Y3IrCuNiAl3 (P-62c)

This crystal was derived from Y3IrNi2Al3 (P-62m) by replacing 50% of the Ni by Cu in an ordered pattern, then rearranging the Cu and Ni atoms into a pattern of space group P-62c.

We optimised the atoms and lattice with plane-wave r2SCAN in VASP, keeping the symmetry. For comparison we relaxed it with PBEsol (GPAW) and the machine-learned potential SevenNet-0.

Computing times, on virtual CPUs of a shared Intel Xeon server
Method | k-points | One run
r2SCAN (VASP) | 5×5×4 | not given
PBEsol (GPAW) | 5×5×4 | 8.2 min on 8 CPUs
MS-B86bl (VASP) | 5×5×4 | not given
SevenNet-0 | n/a | under 1 s on 1 CPU
One run is the wall time to compute the 18-atom cell from scratch, at fixed geometry with those k-points, plus any analysis of its bands, orbitals and charges, which differs between methods.

The properties listed below are for a state with no moment on Ni. The density of states is a broadened average over interpolated bands, and can be 20% or more from the value at the Fermi level itself. The k-mesh alone can make changes of about 3% in the density of states, so its trend here is hardly resolved.

data_Y3IrCuNiAl3
_symmetry_space_group_name_H-M 'P-62c'
_symmetry_Int_Tables_number 190
_cell_length_a 7.017
_cell_length_b 7.017
_cell_length_c 7.998
_cell_angle_alpha 90
_cell_angle_beta 90
_cell_angle_gamma 120
loop_
_atom_site_label
_atom_site_fract_x
_atom_site_fract_y
_atom_site_fract_z
Al1 0.2391 0.2295 0.25
Cu1 0.3333 0.6667 0.25
Ni1 0.6667 0.3333 0.25
Y1 0 0.4204 0
Ir1 0 0 0

At 0 K, SevenNet-0 finds no imaginary vibration in a supercell of 72 atoms. In r2SCAN another ordering, of space group P-62m, lies 4 meV/atom lower.

Method | Formation energy (eV/atom) | Volume per atom (Å³) | Bulk modulus (GPa) | Density of states within 0.4 eV of E_F (states/eV per atom)
r2SCAN | −0.685 | 18.95 | n/a | 0.76
PBEsol | −0.640 | 18.49 | n/a | 0.79
SevenNet-0 | −0.675 | 19.13 | 94 | n/a

It has no band gap in r2SCAN.